Relaxed structures: Ge7Si

In Ge7Si, one Ge atom in 28 (site 1 of 4) was replaced by P, As or In. All runs used one cell of 32 atoms, in which the atoms and the lattice relaxed.

P substituting for Ge (site 1 of 4) in Ge7Si (P-4m2), 1 in 28, relaxed in r2SCAN (VASP):
32
Lattice="8.0137 0 0 0 0 8.0088 4.0069 -11.1544 -4.0044" pbc="T T T"
Ge 10.017 -8.36 -1.987
Ge 6.01 -8.292 -1.966
Ge 3.977 -6.905 -1.984
Ge 8.043 -6.905 -1.984
Ge 10.017 -9.803 0
Ge 6.01 -9.746 0
Si 3.967 -5.521 0
Si 8.053 -5.521 0
P 2.003 -4.244 0
Ge 6.01 -4.222 0
Ge 10.017 -8.36 1.987
Ge 6.01 -8.292 1.966
Ge 3.977 -6.905 1.984
Ge 8.043 -6.905 1.984
Ge 2.003 -2.86 1.99
Ge 6.01 -2.816 1.998
Ge 3.999 -1.425 1.973
Ge 8.021 -1.425 1.973
Ge 4.027 -11.128 4.004
Ge 7.994 -11.128 4.004
Ge 6.01 -9.676 4.004
Ge 10.017 -9.746 4.004
Si 4.01 -5.588 4.004
Si 8.01 -5.588 4.004
Ge 2.003 -4.27 4.004
Ge 6.01 -4.232 4.004
Ge 0.032 -0.041 4.004
Ge 3.975 -0.041 4.004
Ge 2.003 -2.86 6.019
Ge 6.01 -2.816 6.01
Ge 3.999 -1.425 6.035
Ge 8.021 -1.425 6.035

P substituting for Ge (site 1 of 4) in Ge7Si (P-4m2), 1 in 28, relaxed in PBEsol (GPAW):
32
Lattice="8.0359 0 0 0 0 8.0291 4.018 -11.1676 -4.0146" pbc="T T T"
Ge 10.045 -8.374 -1.989
Ge 6.027 -8.298 -1.967
Ge 3.986 -6.915 -1.988
Ge 8.068 -6.915 -1.988
Ge 6.027 -9.758 0
Ge 10.045 -9.824 0
Si 3.974 -5.527 0
Si 8.079 -5.527 0
P 2.009 -4.248 0
Ge 6.027 -4.225 0
Ge 10.045 -8.374 1.989
Ge 6.027 -8.298 1.967
Ge 3.986 -6.915 1.988
Ge 8.068 -6.915 1.988
Ge 2.009 -2.862 1.992
Ge 6.027 -2.818 2.004
Ge 4.01 -1.426 1.975
Ge 8.044 -1.426 1.975
Ge 4.04 -11.136 4.015
Ge 8.014 -11.136 4.015
Ge 10.045 -9.757 4.015
Ge 6.027 -9.679 4.015
Si 4.022 -5.596 4.015
Si 8.032 -5.596 4.015
Ge 2.009 -4.276 4.015
Ge 6.027 -4.236 4.015
Ge 0.035 -0.045 4.015
Ge 3.983 -0.045 4.015
Ge 2.009 -2.862 6.038
Ge 6.027 -2.818 6.025
Ge 4.01 -1.426 6.054
Ge 8.044 -1.426 6.054

In substituting for Ge (site 1 of 4) in Ge7Si (P-4m2), 1 in 28, relaxed in r2SCAN (VASP):
32
Lattice="8.0165 0 0 0 0 7.9804 4.0083 -11.3877 -3.9902" pbc="T T T"
Ge 6.012 -8.571 -2.039
Ge 10.021 -8.479 -2.013
Ge 4.046 -7.094 -2.015
Ge 7.979 -7.094 -2.015
Ge 8.057 -11.327 0
Ge 11.984 -11.327 0
Ge 6.012 -9.95 0
Ge 10.021 -9.867 0
Si 4.099 -5.782 0
Si 7.925 -5.782 0
In 2.004 -4.348 0
Ge 6.012 -4.336 0
Ge 4.031 -0.026 0
Ge 7.994 -0.026 0
Ge 6.012 -8.571 2.039
Ge 10.021 -8.479 2.013
Ge 4.046 -7.094 2.015
Ge 7.979 -7.094 2.015
Ge 6.012 -2.887 1.998
Ge 4.031 -1.417 2.031
Ge 7.993 -1.417 2.031
Ge 2.004 -2.773 2.061
Ge 6.012 -10.036 3.99
Ge 10.021 -9.945 3.99
Si 4.016 -5.684 3.99
Si 8.009 -5.684 3.99
Ge 2.004 -4.306 3.99
Ge 6.012 -4.318 3.99
Ge 2.004 -2.773 5.92
Ge 4.031 -1.417 5.95
Ge 7.993 -1.417 5.95
Ge 6.012 -2.887 5.982

In substituting for Ge (site 1 of 4) in Ge7Si (P-4m2), 1 in 28, relaxed in PBEsol (GPAW):
32
Lattice="8.031 0 0 0 0 7.9932 4.0155 -11.3973 -3.9966" pbc="T T T"
Ge 6.023 -8.579 -2.043
Ge 10.039 -8.483 -2.017
Ge 4.054 -7.099 -2.018
Ge 7.993 -7.099 -2.018
Ge 8.072 -11.336 0
Ge 12.006 -11.336 0
Ge 6.023 -9.957 0
Ge 10.039 -9.873 0
Si 4.1 -5.78 0
Si 7.947 -5.78 0
In 2.008 -4.352 0
Ge 6.023 -4.338 0
Ge 4.04 -0.028 0
Ge 8.006 -0.028 0
Ge 6.023 -8.579 2.043
Ge 10.039 -8.483 2.017
Ge 4.054 -7.099 2.018
Ge 7.993 -7.099 2.018
Ge 6.023 -2.89 2.001
Ge 4.039 -1.42 2.034
Ge 8.007 -1.42 2.034
Ge 2.008 -2.781 2.056
Ge 6.023 -10.049 3.997
Ge 10.039 -9.952 3.997
Si 4.022 -5.688 3.997
Si 8.025 -5.688 3.997
Ge 2.008 -4.308 3.997
Ge 6.023 -4.322 3.997
Ge 2.008 -2.781 5.937
Ge 6.023 -2.89 5.992
Ge 4.039 -1.42 5.959
Ge 8.007 -1.42 5.959
